Relaxed structures: Ru2Co5Ni3

The amount of Fe in Ru2Co5Ni3 was varied, by putting it in place of one Co atom (next to 9 Co and 3 Ru) in cells of 30 and 10 atoms. In each cell the atoms and the lattice relaxed.

Ru2Co5Ni3 (P3m1), spin-polarized, relaxed in HSE06 (doubtful):
{"group": "P3m1", "cell": {"a": 2.599, "c": 20.738}, "sites": [["Co", "1a", 0, 0, 0.1446], ["Co", "1a", 0, 0, 0.549], ["Co", "1c", "2/3", "1/3", 0.0504], ["Co", "1c", "2/3", "1/3", 0.2455], ["Co", "1c", "2/3", "1/3", 0.8536], ["Ni", "1a", 0, 0, 0.7538], ["Ni", "1a", 0, 0, 0.9533], ["Ni", "1c", "2/3", "1/3", 0.4515], ["Ru", "1a", 0, 0, 0.3472], ["Ru", "1c", "2/3", "1/3", 0.6511]]}

Ru2Co5Ni3 (P3m1), spin-polarized, relaxed in HSEsol (doubtful):
{"group": "P3m1", "cell": {"a": 2.563, "c": 20.453}, "sites": [["Co", "1a", 0, 0, 0.1439], ["Co", "1a", 0, 0, 0.5491], ["Co", "1c", "2/3", "1/3", 0.0502], ["Co", "1c", "2/3", "1/3", 0.2457], ["Co", "1c", "2/3", "1/3", 0.8537], ["Ni", "1a", 0, 0, 0.7544], ["Ni", "1a", 0, 0, 0.9529], ["Ni", "1c", "2/3", "1/3", 0.4518], ["Ru", "1a", 0, 0, 0.3471], ["Ru", "1c", "2/3", "1/3", 0.6513]]}

Fe substituting for Co (next to 9 Co and 3 Ru) in Ru2Co5Ni3 (P3m1), 6.67% Fe, spin-polarized, relaxed in PBEsol:
{"group": "P31m", "cell": {"a": 4.393, "c": 19.986}, "sites": [["Co", "1a", 0, 0, 0.0505], ["Co", "1a", 0, 0, 0.854], ["Co", "2b", "1/3", "2/3", 0.0496], ["Co", "2b", "1/3", "2/3", 0.2446], ["Co", "2b", "1/3", "2/3", 0.854], ["Co", "3c", 0, 0.333, 0.5496], ["Co", "3c", 0, 0.3345, 0.1464], ["Fe", "1a", 0, 0, 0.2451], ["Ni", "1a", 0, 0, 0.4511], ["Ni", "2b", "1/3", "2/3", 0.4513], ["Ni", "3c", 0, 0.333, 0.9517], ["Ni", "3c", 0, 0.3333, 0.7558], ["Ru", "1a", 0, 0, 0.6509], ["Ru", "2b", "1/3", "2/3", 0.6507], ["Ru", "3c", 0, 0.3339, 0.3459]]}

Fe substituting for Co (next to 9 Co and 3 Ru) in Ru2Co5Ni3 (P3m1), 6.67% Fe, spin-polarized, relaxed in r2SCAN (doubtful):
{"group": "P31m", "cell": {"a": 4.413, "c": 20.407}, "sites": [["Co", "1a", 0, 0, 0.0491], ["Co", "1a", 0, 0, 0.8539], ["Co", "2b", "1/3", "2/3", 0.0485], ["Co", "2b", "1/3", "2/3", 0.2449], ["Co", "2b", "1/3", "2/3", 0.8538], ["Co", "3c", 0, 0.3332, 0.55], ["Co", "3c", 0, 0.3356, 0.1432], ["Fe", "1a", 0, 0, 0.2443], ["Ni", "1a", 0, 0, 0.4515], ["Ni", "2b", "1/3", "2/3", 0.4523], ["Ni", "3c", 0, 0.333, 0.951], ["Ni", "3c", 0, 0.3333, 0.7569], ["Ru", "1a", 0, 0, 0.6522], ["Ru", "2b", "1/3", "2/3", 0.6523], ["Ru", "3c", 0, 0.3346, 0.3473]]}

Fe substituting for Co (next to 9 Co and 3 Ru) in Ru2Co5Ni3 (P3m1), 20% Fe, spin-polarized, relaxed in PBEsol:
10
Lattice="2.5352 0 0 -1.2676 2.1956 0 0 0 19.9241" pbc="T T T"
Co 1.268 0.732 1.014
Co 0 0 2.948
Fe 1.268 0.732 4.884
Ru 0 0 6.85
Ni 1.268 0.732 8.972
Co 0 0 10.933
Ru 1.268 0.732 12.96
Ni 0 0 15.06
Co 1.268 0.732 17.023
Ni 0 0 18.977

Fe substituting for Co (next to 9 Co and 3 Ru) in Ru2Co5Ni3 (P3m1), 20% Fe, spin-polarized, relaxed in r2SCAN (doubtful):
10
Lattice="2.5512 0 0 -1.2756 2.2094 0 0 0 20.4836" pbc="T T T"
Co 1.276 0.736 0.971
Co 0 0 2.896
Fe 1.276 0.736 5.006
Ru 0 0 7.151
Ni 1.276 0.736 9.29
Co 0 0 11.283
Ru 1.276 0.736 13.371
Ni 0 0 15.507
Co 1.276 0.736 17.484
Ni 0 0 19.46

Fe substituting for Co (next to 9 Co and 3 Ru) in Ru2Co5Ni3 (P3m1), 20% Fe, spin-polarized, relaxed in HSE06 (doubtful):
10
Lattice="2.6122 0 0 -1.3061 2.2622 0 0 0 20.6485" pbc="T T T"
Co 1.306 0.754 1.048
Co 0 0 3.098
Fe 1.306 0.754 5.025
Ru 0 0 7.134
Ni 1.306 0.754 9.299
Co 0 0 11.321
Ru 1.306 0.754 13.435
Ni 0 0 15.563
Co 1.306 0.754 17.63
Ni 0 0 19.691

Fe substituting for Co (next to 9 Co and 3 Ru) in Ru2Co5Ni3 (P3m1), 20% Fe, spin-polarized, relaxed in HSEsol (doubtful):
10
Lattice="2.5819 0 0 -1.2909 2.236 0 0 0 20.2822" pbc="T T T"
Co 1.291 0.745 1.049
Co 0 0 3.015
Fe 1.291 0.745 4.921
Ru 0 0 7.006
Ni 1.291 0.745 9.134
Co 0 0 11.116
Ru 1.291 0.745 13.199
Ni 0 0 15.304
Co 1.291 0.745 17.325
Ni 0 0 19.342
